Relaxed structures: Pt2TaS6

In Pt2TaS6, every Ta atom was replaced by V, Nb or Mo. Each began in the structure of Pt2TaS6, and the atoms and the lattice relaxed within its symmetry.

Pt2TaS6 (C2/m), unstable to distortion according to a learned potential, relaxed in rVV10:
{"group": "C2/m", "cell": {"a": 11.562, "b": 3.569, "c": 9.976, "beta": 115.41}, "sites": [["Pt", "4i", 0.1662, 0.5, 0.3317], ["S", "4i", 0.0036, 0, 0.2509], ["S", "4i", 0.1687, 0.5, 0.0852], ["S", "4i", 0.1761, 0.5, 0.5774], ["Ta", "2a", 0, 0, 0]]}

Pt2VS6 (C2/m), spin-polarized, unstable to distortion according to a learned potential, relaxed in rVV10:
{"group": "C2/m", "cell": {"a": 11.375, "b": 3.514, "c": 9.904, "beta": 114.97}, "sites": [["Pt", "4i", 0.1642, 0.5, 0.33], ["S", "4i", 0.0021, 0, 0.2449], ["S", "4i", 0.1618, 0.5, 0.0818], ["S", "4i", 0.1752, 0.5, 0.5794], ["V", "2a", 0, 0, 0]]}

Pt2NbS6 (C2/m), unstable to distortion according to a learned potential, relaxed in rVV10:
{"group": "C2/m", "cell": {"a": 11.577, "b": 3.572, "c": 9.969, "beta": 115.55}, "sites": [["Nb", "2a", 0, 0, 0], ["Pt", "4i", 0.1654, 0.5, 0.3317], ["S", "4i", 0.0042, 0, 0.2533], ["S", "4i", 0.1698, 0.5, 0.0857], ["S", "4i", 0.1774, 0.5, 0.5786]]}

Pt2VS6 (C2/m), held on the lattice of Pt2TaS6, spin-polarized, relaxed in rVV10:
{"group": "C2/m", "cell": {"a": 11.561, "b": 3.569, "c": 9.978, "beta": 115.42}, "sites": [["Pt", "4i", 0.1648, 0.5, 0.3304], ["S", "4i", 0.0062, 0, 0.2455], ["S", "4i", 0.1591, 0.5, 0.0818], ["S", "4i", 0.1781, 0.5, 0.5795], ["V", "2a", 0, 0, 0]]}
